Relaxed structures: V12RuGe3

One point defect at a time was put into V12RuGe3: Ge-on-V antisite (site 1 of 5); V vacancy (site 3 of 5); V-on-Ge antisite (site 1 of 2). The perfect cell has 32 atoms. Its lattice was held, and the atoms relaxed.

V12RuGe3 (Pmmm), relaxed in r2SCAN:
{"group": "Pmmm", "cell": {"a": 4.734, "b": 4.739, "c": 9.463}, "sites": [["Ge", "1h", 0.5, 0.5, 0.5], ["Ge", "2q", 0, 0, 0.2514], ["Ru", "1f", 0.5, 0.5, 0], ["V", "2i", 0.2521, 0, 0], ["V", "2j", 0.2478, 0, 0.5], ["V", "2r", 0, 0.5, 0.119], ["V", "2r", 0, 0.5, 0.3703], ["V", "4v", 0.5, 0.2529, 0.2486]]}

V12RuGe3 (Pmmm), relaxed in PBEsol:
{"group": "Pmmm", "cell": {"a": 4.7, "b": 4.708, "c": 9.415}, "sites": [["Ge", "1h", 0.5, 0.5, 0.5], ["Ge", "2q", 0, 0, 0.2514], ["Ru", "1f", 0.5, 0.5, 0], ["V", "2m", 0, 0.2524, 0], ["V", "2n", 0, 0.2441, 0.5], ["V", "2s", 0.5, 0, 0.119], ["V", "2s", 0.5, 0, 0.3708], ["V", "4x", 0.2522, 0.5, 0.2482]]}

A neutral Ge-on-V antisite (site 1 of 5) in V12RuGe3 (Pmmm), 32-atom cell, relaxed in r2SCAN:
{"group": "Fmm2", "cell": {"a": 9.479, "b": 18.927, "c": 9.468}, "sites": [["Ge", "4a", 0, 0, 0.8707], ["Ge", "8b", 0.25, 0.25, 0.2512], ["Ge", "8c", 0, 0.1247, 0.4984], ["Ge", "8c", 0, 0.1309, 0.005], ["Ru", "8d", 0.249, 0, 0.7529], ["V", "4a", 0, 0, 0.1306], ["V", "4a", 0, 0, 0.3688], ["V", "4a", 0, 0, 0.6137], ["V", "8c", 0, 0.2472, 0.6272], ["V", "8c", 0, 0.2484, 0.3768], ["V", "16e", 0.127, 0.1254, 0.2494], ["V", "16e", 0.1274, 0.1241, 0.7487], ["V", "16e", 0.2482, 0.0605, 0.9991], ["V", "16e", 0.2493, 0.1852, 0.5011]]}

A neutral Ge-on-V antisite (site 1 of 5) in V12RuGe3 (Pmmm), 32-atom cell, relaxed in PBEsol:
{"group": "Fmm2", "cell": {"a": 9.399, "b": 18.829, "c": 9.416}, "sites": [["Ge", "4a", 0, 0, 0.1288], ["Ge", "8b", 0.25, 0.25, 0.2488], ["Ge", "8c", 0, 0.1248, 0.5017], ["Ge", "8c", 0, 0.1308, 0.9952], ["Ru", "8d", 0.249, 0, 0.2476], ["V", "4a", 0, 0, 0.3858], ["V", "4a", 0, 0, 0.6311], ["V", "4a", 0, 0, 0.869], ["V", "8c", 0, 0.2472, 0.3736], ["V", "8c", 0, 0.2485, 0.6227], ["V", "16e", 0.1268, 0.1241, 0.2514], ["V", "16e", 0.1268, 0.1252, 0.7505], ["V", "16e", 0.2483, 0.0606, 0.0008], ["V", "16e", 0.2493, 0.1856, 0.4989]]}

A neutral V vacancy (site 3 of 5) in V12RuGe3 (Pmmm), 32-atom cell, relaxed in r2SCAN:
{"group": "Fmm2", "cell": {"a": 9.468, "b": 9.479, "c": 18.927}, "sites": [["Ge", "8c", 0, 0.2472, 0.8757], ["Ge", "8c", 0, 0.2495, 0.1249], ["Ge", "8d", 0.2491, 0, 0.4996], ["Ru", "8d", 0.2448, 0, 0.2519], ["V", "4a", 0, 0, 0.0655], ["V", "4a", 0, 0, 0.198], ["V", "4a", 0, 0, 0.427], ["V", "4a", 0, 0, 0.5617], ["V", "4a", 0, 0, 0.6901], ["V", "4a", 0, 0, 0.81], ["V", "4a", 0, 0, 0.9359], ["V", "16e", 0.1235, 0.2499, 0.4998], ["V", "16e", 0.1267, 0.2486, 0.2502], ["V", "16e", 0.2479, 0.1238, 0.8741], ["V", "16e", 0.2493, 0.1233, 0.6254]]}

A neutral V vacancy (site 3 of 5) in V12RuGe3 (Pmmm), 32-atom cell, relaxed in PBEsol:
{"group": "Fmm2", "cell": {"a": 9.399, "b": 9.416, "c": 18.829}, "sites": [["Ge", "8c", 0, 0.249, 0.0003], ["Ge", "8d", 0.2479, 0, 0.6246], ["Ge", "8d", 0.2495, 0, 0.3752], ["Ru", "8c", 0, 0.2453, 0.2479], ["V", "4a", 0, 0, 0.0725], ["V", "4a", 0, 0, 0.3024], ["V", "4a", 0, 0, 0.4347], ["V", "4a", 0, 0, 0.5638], ["V", "4a", 0, 0, 0.69], ["V", "4a", 0, 0, 0.8099], ["V", "4a", 0, 0, 0.9384], ["V", "16e", 0.1235, 0.2495, 0.8743], ["V", "16e", 0.1242, 0.2478, 0.6259], ["V", "16e", 0.2485, 0.1268, 0.25], ["V", "16e", 0.2498, 0.1217, 0.0002]]}

A neutral V-on-Ge antisite (site 1 of 2) in V12RuGe3 (Pmmm), 32-atom cell, relaxed in r2SCAN:
{"group": "Fmmm", "cell": {"a": 9.468, "b": 9.479, "c": 18.927}, "sites": [["Ge", "4a", 0, 0, 0], ["Ge", "16j", 0.25, 0.25, 0.1246], ["Ru", "8i", 0, 0, 0.2491], ["V", "4b", 0, 0, 0.5], ["V", "16l", 0.1235, 0.25, 0.25], ["V", "16m", 0, 0.1228, 0.3743], ["V", "16m", 0, 0.1238, 0.125], ["V", "16n", 0.2483, 0, 0.4365], ["V", "16n", 0.2489, 0, 0.3097], ["V", "16o", 0.1237, 0.2496, 0.5]]}

A neutral V-on-Ge antisite (site 1 of 2) in V12RuGe3 (Pmmm), 32-atom cell, relaxed in PBEsol:
{"group": "Fmmm", "cell": {"a": 9.399, "b": 9.416, "c": 18.829}, "sites": [["Ge", "4a", 0, 0, 0], ["Ge", "16j", 0.25, 0.25, 0.1245], ["Ru", "8i", 0, 0, 0.2493], ["V", "4b", 0, 0, 0.5], ["V", "16k", 0.25, 0.1234, 0.25], ["V", "16m", 0, 0.2484, 0.4368], ["V", "16m", 0, 0.2489, 0.3098], ["V", "16n", 0.1227, 0, 0.3742], ["V", "16n", 0.1238, 0, 0.1252], ["V", "16o", 0.2493, 0.1241, 0.5]]}
